Monoclinic VSn2Se4Te2 from first principles

This crystal was derived from VPt2Se4Te2 (C2/m; itself made from PtSe2 by substitution) by replacing Pt by Sn.

Method
r2SCAN+rVV10: meta-GGA DFT (our DFT code), gave the structure
HSE06: hybrid DFT (our DFT code), at the r2SCAN+rVV10 geometry
rVV10: plane-wave DFT (our DFT code), relaxed for itself

Computing times, on virtual CPUs of a shared AMD EPYC server
Method | k-points | One run
r2SCAN+rVV10 (our DFT code) | 6×6×6 | 2.3 min on 2 CPUs
rVV10 (our DFT code) | 6×6×6 | 85 s on 2 CPUs
r2SCAN+SOC (VASP) | 6×6×6 | not given
TPSS (VASP) | 6×6×6 | not given
SCAN+rVV10 (VASP) | 6×6×6 | not given
HSE06 (our DFT code) | 6×6×6 | 1.8 min on 16 CPUs
PBEsol+DMFT (w2dynamics) | 6×6×6 | not given
One run is the wall time to compute the 9-atom cell from scratch, at fixed geometry with those k-points, plus any analysis of its bands, orbitals and charges, which differs between methods. DMFT's k-points and times are for primitive cells, which can have fewer atoms, and one run covers its bands and all the iterations of its loop.

r2SCAN+rVV10 tends to overstate a metal's moments. HSE06 tends to make a metal's bands too wide and its moments too large, so a GGA is often nearer to measurement. Bulk VSn2Se4Te2 was computed with parallel spins. At its relaxed geometry under rVV10, the lower of two antiparallel starts ends about 60 meV per magnetic atom lower, so the moment, gap and stability given are not the ground state's. That test may not hold for r2SCAN+rVV10, which finds much larger moments.

Structure
The crystal is monoclinic (C2/m). Its primitive cell in extended XYZ format, in Å:
9
Lattice="3.4416 -5.8713 -0.0842 3.4416 5.8713 -0.0842 -0.1449 0 5.7626" pbc="T T T"
V 0 0 0
Se 5.631 1.819 4.177
Se 1.108 1.819 1.417
Se 5.631 -1.819 4.177
Se 1.108 -1.819 1.417
Te 2 0 4.033
Te 4.738 0 1.562
Sn 3.442 -2.038 -0.084
Sn 3.442 2.038 -0.084

Properties
Property | Method and value
Formation energy (eV/atom) | r2SCAN+rVV10 gives −0.408, rVV10 gives −0.286
Spin moment per atom (μB) | r2SCAN+rVV10 gives 0.20, HSE06 gives 0.22, rVV10 gives 0.14
Volume per atom (Å³) | r2SCAN+rVV10 gives 25.86, rVV10 gives 27.25
Bulk modulus (GPa) | rVV10 gives 39

It has no band gap in r2SCAN+rVV10, and the states at the Fermi level are mainly V d and Se p. It has none in HSE06 either. Dynamical mean-field theory (PBEsol+DMFT in w2dynamics; U = 4.9 eV and J = 0.64 eV on V d; a static U of 3 eV on Se p and 2 eV on Te p) describes the paramagnet at 600 K. Such results depend on U and J, and some true Mott insulators stay metals. The paramagnet is a metal whose quasiparticles are damped, so its mass enhancement is rough. It has a mass enhancement of 2.3 and unscreened d moments of up to 1.8 μB.

Stability
At 0 K, r2SCAN+rVV10 finds no imaginary vibration at the zone centre, though rVV10 finds it unstable in this magnetic order.